Relaxed structures: RhPd

A uniaxial stress strained RhPd along [001]. Positive strain is tensile. The atoms and the rest of the lattice relaxed, so that the only stress is the imposed one.

RhPd (I41/amd), relaxed in TM (VASP):
{"group": "I4_1/amd", "origin": 2, "cell": {"a": 3.842, "c": 7.691}, "sites": [["Pd", "4b", 0, 0.25, 0.375], ["Rh", "4a", 0, 0.25, 0.875]]}

RhPd (I41/amd), +1% uniaxial strain along [001], relaxed in r2SCAN (VASP):
{"group": "I4_1/amd", "origin": 2, "cell": {"a": 3.842, "c": 7.79}, "sites": [["Pd", "4b", 0, 0.25, 0.375], ["Rh", "4a", 0, 0.25, 0.875]]}

RhPd (I41/amd), +1% uniaxial strain along [001], relaxed in PBEsol (VASP):
{"group": "I4_1/amd", "origin": 2, "cell": {"a": 3.811, "c": 7.726}, "sites": [["Pd", "4b", 0, 0.25, 0.375], ["Rh", "4a", 0, 0.25, 0.875]]}

RhPd (I41/amd), +1% uniaxial strain along [001], relaxed in TM (VASP):
{"group": "I4_1/amd", "origin": 2, "cell": {"a": 3.829, "c": 7.766}, "sites": [["Pd", "4b", 0, 0.25, 0.375], ["Rh", "4a", 0, 0.25, 0.875]]}

RhPd (I41/amd), +2% uniaxial strain along [001], relaxed in r2SCAN (VASP):
{"group": "I4_1/amd", "origin": 2, "cell": {"a": 3.829, "c": 7.867}, "sites": [["Pd", "4b", 0, 0.25, 0.375], ["Rh", "4a", 0, 0.25, 0.875]]}

RhPd (I41/amd), +2% uniaxial strain along [001], relaxed in PBEsol (VASP):
{"group": "I4_1/amd", "origin": 2, "cell": {"a": 3.798, "c": 7.802}, "sites": [["Pd", "4b", 0, 0.25, 0.375], ["Rh", "4a", 0, 0.25, 0.875]]}

RhPd (I41/amd), +2% uniaxial strain along [001], relaxed in TM (VASP):
{"group": "I4_1/amd", "origin": 2, "cell": {"a": 3.816, "c": 7.843}, "sites": [["Pd", "4b", 0, 0.25, 0.375], ["Rh", "4a", 0, 0.25, 0.875]]}

RhPd (I41/amd), +3% uniaxial strain along [001], relaxed in r2SCAN (VASP):
{"group": "I4_1/amd", "origin": 2, "cell": {"a": 3.817, "c": 7.944}, "sites": [["Pd", "4b", 0, 0.25, 0.375], ["Rh", "4a", 0, 0.25, 0.875]]}

RhPd (I41/amd), +3% uniaxial strain along [001], relaxed in PBEsol (VASP):
{"group": "I4_1/amd", "origin": 2, "cell": {"a": 3.786, "c": 7.879}, "sites": [["Pd", "4b", 0, 0.25, 0.375], ["Rh", "4a", 0, 0.25, 0.875]]}

RhPd (I41/amd), +3% uniaxial strain along [001], relaxed in TM (VASP):
{"group": "I4_1/amd", "origin": 2, "cell": {"a": 3.804, "c": 7.92}, "sites": [["Pd", "4b", 0, 0.25, 0.375], ["Rh", "4a", 0, 0.25, 0.875]]}

RhPd (I41/amd), +3% uniaxial strain along [001], other dimensions held, relaxed in r2SCAN (VASP):
{"group": "I4_1/amd", "origin": 2, "cell": {"a": 3.856, "c": 7.944}, "sites": [["Pd", "4b", 0, 0.25, 0.375], ["Rh", "4a", 0, 0.25, 0.875]]}

RhPd (I41/amd), +3% uniaxial strain along [001], other dimensions held, relaxed in PBEsol (VASP):
{"group": "I4_1/amd", "origin": 2, "cell": {"a": 3.824, "c": 7.879}, "sites": [["Pd", "4b", 0, 0.25, 0.375], ["Rh", "4a", 0, 0.25, 0.875]]}

RhPd (I41/amd), +3% uniaxial strain along [001], other dimensions held, relaxed in TM (VASP):
{"group": "I4_1/amd", "origin": 2, "cell": {"a": 3.842, "c": 7.92}, "sites": [["Pd", "4b", 0, 0.25, 0.375], ["Rh", "4a", 0, 0.25, 0.875]]}
